Relaxed structures: SnGeBi2Se5

In SnGeBi2Se5, one Sn atom in 4 was replaced by Cu, Ag or Sb. All runs used one cell of 36 atoms, in which the atoms and the lattice relaxed.

SnGeBi2Se5 (Cm), relaxed in r2SCAN (our DFT code):
{"group": "Cm", "cell": {"a": 13.297, "b": 5.871, "c": 9.39, "beta": 133.52}, "sites": [["Bi", "2a", 0.1748, 0.5, 0.7723], ["Bi", "2a", 0.3117, 0, 0.222], ["Ge", "2a", 0.0714, 0, 0.3532], ["Se", "2a", 0.0157, 0, 0.0366], ["Se", "2a", 0.0911, 0.5, 0.3935], ["Se", "2a", 0.2204, 0, 0.8285], ["Se", "2a", 0.3165, 0.5, 0.1978], ["Se", "2a", 0.4116, 0, 0.614], ["Sn", "2a", 0.4868, 0, 0.9823]]}

SnGeBi2Se5 (Cm), relaxed in PBEsol (our DFT code):
{"group": "Cm", "cell": {"a": 13.006, "b": 5.822, "c": 9.244, "beta": 134.63}, "sites": [["Bi", "2a", 0.0971, 0, 0.7868], ["Bi", "2a", 0.3977, 0.5, 0.2194], ["Ge", "2a", 0.2158, 0.5, 0.628], ["Se", "2a", 0.1094, 0.5, 0.7929], ["Se", "2a", 0.1998, 0, 0.5979], ["Se", "2a", 0.2949, 0.5, 0.3982], ["Se", "2a", 0.3982, 0, 0.1897], ["Se", "2a", 0.48, 0.5, 0.9712], ["Sn", "2a", 0.007, 0.5, 0.0161]]}

SnGeBi2Se5 (Cm), relaxed in HSE06 (VASP):
{"group": "Cm", "cell": {"a": 13.292, "b": 5.844, "c": 9.389, "beta": 133.86}, "sites": [["Bi", "2a", 0.1757, 0.5, 0.7742], ["Bi", "2a", 0.3126, 0, 0.2226], ["Ge", "2a", 0.0732, 0, 0.3562], ["Se", "2a", 0.0156, 0, 0.0388], ["Se", "2a", 0.0894, 0.5, 0.3922], ["Se", "2a", 0.2203, 0, 0.8279], ["Se", "2a", 0.3152, 0.5, 0.1944], ["Se", "2a", 0.4112, 0, 0.6109], ["Sn", "2a", 0.487, 0, 0.9827]]}

Cu substituting for Sn in SnGeBi2Se5 (Cm), 1 in 4, relaxed in r2SCAN (our DFT code):
36
Lattice="-6.795 -5.8197 6.605 6.795 -5.8197 -6.605 6.7068 -5.8197 6.5004" pbc="T T T"
Bi 5.286 -5.82 -3.87
Bi 8.243 -8.769 -2.665
Se 4.046 -5.82 -1.257
Se 6.941 -8.787 -0.005
Se 0.275 -5.82 0.002
Sn 6.624 -5.82 0.016
Se 0.123 -11.639 0.112
Ge 2.665 -5.82 0.904
Se 9.536 -11.639 1.248
Se 2.66 -8.715 1.327
Ge 9.098 -8.702 1.259
Se 2.66 -2.924 1.327
Ge 2.387 -11.639 1.359
Se 5.711 -11.639 2.11
Se 5.488 -5.82 2.527
Se -1.181 -8.73 2.59
Se -1.181 -2.91 2.59
Bi 5.229 -8.751 2.674
Bi -1.457 -5.82 2.952
Bi 8.131 -11.639 3.649
Se 8.073 -14.55 3.677
Se 1.387 -11.639 3.745
Se 8.073 -8.729 3.677
Bi 1.448 -8.69 3.94
Se 0.993 -5.82 4.425
Se 4.144 -14.416 5.189
Se 4.144 -8.863 5.189
Se -2.7 -5.82 5.31
Sn 6.583 -14.522 6.541
Sn 6.583 -8.757 6.541
Cu -0.261 -5.82 6.484
Se 0.146 -8.673 6.6
Se 2.637 -11.639 7.911
Ge 2.303 -8.757 7.864
Bi -1.566 -8.708 9.279
Bi 1.51 -11.639 10.444

Cu substituting for Sn in SnGeBi2Se5 (Cm), 1 in 4, relaxed in PBEsol (our DFT code):
36
Lattice="-6.5008 -5.7683 6.4359 6.5008 -5.7683 -6.4359 6.5586 -5.7683 6.4803" pbc="T T T"
Bi 5.146 -5.768 -3.771
Bi 7.891 -8.674 -2.584
Se 3.881 -5.768 -1.171
Se 0.12 -11.537 0.082
Se 6.664 -8.758 0.102
Se 0.193 -5.768 0.077
Sn 6.461 -5.768 0.066
Ge 2.625 -5.768 1.043
Ge 8.943 -8.674 1.234
Ge 2.477 -11.537 1.255
Se 9.224 -11.537 1.285
Se 2.609 -8.644 1.288
Se 2.609 -2.892 1.288
Se 5.477 -11.537 2.109
Se -1.258 -8.651 2.561
Se 5.236 -5.768 2.594
Se -1.258 -2.885 2.561
Bi 5.148 -8.676 2.715
Bi -1.337 -5.768 2.85
Se 1.398 -11.537 3.746
Bi 7.908 -11.537 3.732
Se 7.881 -14.417 3.789
Se 7.881 -8.656 3.789
Bi 1.39 -8.631 3.852
Se 1.108 -5.768 4.326
Se 3.955 -14.242 5.267
Se 3.955 -8.831 5.267
Se -2.585 -5.768 5.292
Cu -0.182 -5.768 6.339
Sn 6.457 -14.397 6.497
Sn 6.457 -8.676 6.497
Se 0.163 -8.547 6.538
Ge 2.442 -8.631 7.67
Se 2.7 -11.537 7.757
Bi -1.352 -8.629 9.151
Bi 1.54 -11.537 10.277

Cu substituting for Sn in SnGeBi2Se5 (Cm), 1 in 4, relaxed in HSE06 (VASP):
36
Lattice="-6.7355 -5.7951 6.575 6.7355 -5.7951 -6.575 6.6759 -5.7951 6.4995" pbc="T T T"
Bi 5.252 -5.795 -3.852
Bi 8.19 -8.733 -2.643
Se 3.997 -5.795 -1.272
Se 6.915 -8.738 0.022
Se 0.255 -5.795 0.016
Sn 6.595 -5.795 0.009
Se 0.126 -11.59 0.109
Ge 2.667 -5.795 0.921
Ge 2.414 -11.59 1.344
Se 9.47 -11.59 1.28
Se 2.639 -8.676 1.336
Ge 9.074 -8.668 1.261
Se 2.639 -2.914 1.336
Se 5.647 -11.59 2.147
Se 5.43 -5.795 2.507
Se -1.175 -8.693 2.596
Se -1.175 -2.897 2.596
Bi 5.226 -8.719 2.686
Bi -1.44 -5.795 2.945
Se 8.01 -14.488 3.694
Se 1.382 -11.59 3.726
Bi 8.084 -11.59 3.662
Se 8.01 -8.693 3.694
Bi 1.454 -8.652 3.932
Se 0.995 -5.795 4.382
Se 4.123 -14.389 5.193
Se 4.123 -8.792 5.193
Se -2.721 -5.795 5.275
Cu -0.271 -5.795 6.465
Sn 6.56 -14.458 6.56
Sn 6.56 -8.722 6.56
Se 0.18 -8.647 6.597
Ge 2.338 -8.718 7.836
Se 2.632 -11.59 7.894
Bi -1.509 -8.667 9.261
Bi 1.495 -11.59 10.396

Ag substituting for Sn in SnGeBi2Se5 (Cm), 1 in 4, relaxed in r2SCAN (our DFT code):
36
Lattice="-6.7654 -5.8336 6.6269 6.7654 -5.8336 -6.6269 6.73 -5.8336 6.5753" pbc="T T T"
Bi 5.261 -5.834 -3.859
Bi 8.245 -8.779 -2.676
Se 4.052 -5.834 -1.248
Ag 6.7 -11.667 -0.018
Se 6.944 -8.746 0.027
Se 0.274 -5.834 0.014
Sn 6.617 -5.834 0.032
Se 0.161 -11.667 0.139
Ge 2.636 -5.834 0.944
Se 9.531 -11.667 1.331
Ge 9.108 -8.695 1.299
Ge 2.392 -11.667 1.377
Se 2.663 -8.746 1.355
Se 2.663 -2.921 1.355
Se 5.651 -11.667 2.386
Se 5.483 -5.834 2.518
Se -1.183 -8.751 2.593
Se -1.183 -2.916 2.593
Bi 5.239 -8.76 2.738
Bi -1.441 -5.834 2.936
Se 8.07 -14.587 3.707
Se 8.07 -8.747 3.707
Se 1.389 -11.667 3.774
Bi 8.148 -11.667 3.757
Bi 1.479 -8.722 3.951
Se 1.097 -5.834 4.215
Se 4.131 -14.59 5.241
Se 4.131 -8.744 5.241
Se -2.734 -5.834 5.277
Sn 6.595 -14.564 6.622
Sn 6.595 -8.771 6.622
Se 0.178 -8.755 6.653
Ge 2.342 -8.806 7.926
Se 2.645 -11.667 7.97
Bi -1.526 -8.741 9.365
Bi 1.536 -11.667 10.526

Ag substituting for Sn in SnGeBi2Se5 (Cm), 1 in 4, relaxed in PBEsol (our DFT code):
36
Lattice="-6.4762 -5.7841 6.4456 6.4762 -5.7841 -6.4456 6.5652 -5.7841 6.5208" pbc="T T T"
Bi 5.104 -5.784 -3.723
Bi 7.88 -8.68 -2.594
Se 3.853 -5.784 -1.155
Se 0.126 -11.568 0.092
Se 6.667 -8.72 0.124
Se 0.164 -5.784 0.077
Sn 6.433 -5.784 0.078
Ge 2.567 -5.784 1.136
Ge 2.485 -11.568 1.26
Se 9.204 -11.568 1.342
Se 2.608 -8.674 1.299
Ge 8.945 -8.67 1.265
Se 2.608 -2.894 1.299
Se 5.406 -11.568 2.283
Se -1.256 -8.677 2.569
Se 5.207 -5.784 2.587
Se -1.256 -2.891 2.569
Bi 5.155 -8.695 2.752
Bi -1.341 -5.784 2.83
Se 7.87 -14.459 3.822
Se 1.402 -11.568 3.753
Bi 7.895 -11.568 3.803
Se 7.87 -8.678 3.822
Bi 1.403 -8.672 3.851
Se 1.255 -5.784 4.035
Se 3.952 -14.378 5.303
Se 3.952 -8.758 5.303
Se -2.623 -5.784 5.261
Ag 0.039 -5.784 6.377
Sn 6.461 -14.445 6.544
Sn 6.461 -8.691 6.544
Se 0.191 -8.632 6.57
Ge 2.469 -8.683 7.711
Se 2.7 -11.568 7.784
Bi -1.321 -8.657 9.198
Bi 1.539 -11.568 10.333

Ag substituting for Sn in SnGeBi2Se5 (Cm), 1 in 4, relaxed in HSE06 (VASP):
36
Lattice="-6.7095 -5.8064 6.5889 6.7095 -5.8064 -6.5889 6.6913 -5.8064 6.5549" pbc="T T T"
Bi 5.205 -5.806 -3.789
Bi 8.189 -8.734 -2.661
Se 3.991 -5.806 -1.245
Se 6.923 -8.721 0.041
Se 0.232 -5.806 0.024
Sn 6.577 -5.806 0.03
Se 0.154 -11.613 0.107
Ge 2.588 -5.806 1.033
Ge 2.418 -11.613 1.345
Ge 9.079 -8.672 1.291
Se 9.451 -11.613 1.352
Se 2.643 -8.701 1.351
Se 2.643 -2.912 1.351
Se 5.585 -11.613 2.392
Se 5.432 -5.806 2.513
Se -1.174 -8.715 2.601
Se -1.174 -2.898 2.601
Bi 5.234 -8.727 2.743
Bi -1.435 -5.806 2.904
Se 8.003 -14.518 3.721
Se 1.368 -11.613 3.735
Se 8.003 -8.707 3.721
Bi 8.084 -11.613 3.755
Bi 1.479 -8.685 3.928
Se 1.133 -5.806 4.089
Se 4.116 -14.504 5.239
Se 4.116 -8.721 5.239
Se -2.729 -5.806 5.24
Ag -0.075 -5.806 6.54
Sn 6.57 -14.506 6.624
Se 0.213 -8.698 6.63
Sn 6.57 -8.719 6.624
Se 2.638 -11.613 7.926
Ge 2.37 -8.747 7.88
Bi -1.476 -8.692 9.332
Bi 1.521 -11.613 10.455

Sb substituting for Sn in SnGeBi2Se5 (Cm), 1 in 4, relaxed in r2SCAN (our DFT code):
36
Lattice="-6.8058 -5.9174 6.7056 6.8058 -5.9174 -6.7056 6.668 -5.9174 6.5515" pbc="T T T"
Bi 5.317 -5.917 -3.911
Bi 8.247 -8.874 -2.784
Se 4.16 -5.917 -1.434
Sb 6.56 -11.835 -0.011
Se 6.925 -8.91 -0.017
Sn 6.647 -5.917 -0.006
Se 0.178 -11.835 0.051
Se 0.217 -5.917 0.08
Ge 2.342 -11.835 1.343
Se 9.365 -11.835 1.274
Ge 9.123 -8.899 1.294
Se 2.645 -8.871 1.367
Ge 2.358 -5.917 1.372
Se 2.645 -2.964 1.367
Se 5.517 -11.835 2.42
Se -1.257 -8.874 2.585
Se 5.543 -5.917 2.562
Se -1.257 -2.961 2.585
Bi 5.239 -8.877 2.71
Bi -1.473 -5.917 2.807
Se 8.092 -14.789 3.675
Se 8.092 -8.88 3.675
Se 1.308 -11.835 3.762
Se 1.321 -5.917 3.791
Bi 8.25 -11.835 3.877
Bi 1.442 -8.878 3.921
Se 4.067 -14.721 5.16
Se 4.067 -8.948 5.16
Se -2.57 -5.917 5.331
Sn 6.519 -14.796 6.615
Sn 6.519 -8.873 6.615
Se 0.119 -8.843 6.689
Se 2.561 -11.835 7.987
Ge 2.317 -8.853 7.999
Bi -1.567 -8.875 9.416
Bi 1.31 -11.835 10.524

Sb substituting for Sn in SnGeBi2Se5 (Cm), 1 in 4, relaxed in PBEsol (our DFT code):
36
Lattice="-6.5004 -5.85 6.4897 6.5004 -5.85 -6.4897 6.5388 -5.85 6.5132" pbc="T T T"
Bi 5.144 -5.85 -3.766
Bi 7.897 -8.777 -2.634
Se 3.918 -5.85 -1.241
Sb 6.413 -11.7 0.047
Sn 6.447 -5.85 0.046
Se 0.153 -11.7 0.069
Se 6.668 -8.806 0.091
Se 0.17 -5.85 0.09
Ge 2.45 -11.7 1.251
Se 9.099 -11.7 1.277
Se 2.612 -8.769 1.287
Ge 8.984 -8.784 1.299
Ge 2.455 -5.85 1.257
Se 2.612 -2.931 1.287
Se 5.261 -11.7 2.496
Se -1.305 -8.775 2.563
Se 5.272 -5.85 2.61
Se -1.305 -2.925 2.563
Bi -1.357 -5.85 2.727
Bi 5.142 -8.767 2.754
Se 1.354 -11.7 3.737
Se 7.903 -14.625 3.754
Se 7.903 -8.775 3.754
Se 1.361 -5.85 3.781
Bi 7.963 -11.7 3.887
Bi 1.396 -8.773 3.856
Se 3.919 -14.567 5.24
Se 3.919 -8.833 5.24
Se -2.533 -5.85 5.28
Sn 6.438 -14.628 6.557
Sn 6.438 -8.772 6.557
Se 0.167 -8.744 6.581
Se 2.621 -11.7 7.783
Ge 2.484 -8.766 7.788
Bi -1.359 -8.783 9.243
Bi 1.402 -11.7 10.345

Sb substituting for Sn in SnGeBi2Se5 (Cm), 1 in 4, relaxed in HSE06 (our DFT code):
36
Lattice="-6.7513 -5.8968 6.703 6.7513 -5.8968 -6.703 6.6675 -5.8968 6.6026" pbc="T T T"
Bi 5.298 -5.897 -3.88
Bi 8.218 -8.839 -2.761
Se 4.114 -5.897 -1.43
Sb 6.529 -11.794 0.038
Se 6.916 -8.892 0.03
Se 0.183 -11.794 0.067
Se 0.221 -5.897 0.096
Sn 6.627 -5.897 0.056
Se 9.324 -11.794 1.345
Ge 9.115 -8.872 1.328
Ge 2.346 -11.794 1.351
Se 2.626 -8.841 1.398
Ge 2.363 -5.897 1.376
Se 2.626 -2.952 1.398
Se 5.482 -11.794 2.442
Se -1.246 -8.843 2.566
Se 5.529 -5.897 2.61
Se -1.246 -2.951 2.566
Bi 5.238 -8.846 2.719
Bi -1.425 -5.897 2.852
Se 8.058 -14.737 3.703
Se 8.058 -8.85 3.703
Se 1.296 -11.794 3.775
Se 1.307 -5.897 3.8
Bi 8.239 -11.794 3.915
Bi 1.467 -8.851 3.942
Se 4.047 -14.676 5.161
Se 4.047 -8.912 5.161
Se -2.539 -5.897 5.348
Sn 6.524 -14.744 6.66
Se 0.164 -8.798 6.733
Sn 6.524 -8.843 6.66
Se 2.568 -11.794 8.049
Ge 2.363 -8.818 8.031
Bi -1.514 -8.844 9.422
Bi 1.351 -11.794 10.553
